Relaxed structures: TaNO

In TaNO, every O atom was replaced by S or Se. Each began in the structure of TaNO, and the atoms and the lattice relaxed within its symmetry.

TaNS (P21/c), relaxed in LDA (VASP):
{"group": "P2_1/c", "cell": {"a": 5.225, "b": 5.572, "c": 5.444, "beta": 98.18}, "sites": [["N", "4e", 0.4358, 0.7346, 0.9962], ["S", "4e", 0.1015, 0.1206, 0.7988], ["Ta", "4e", 0.3544, 0.0191, 0.2225]]}
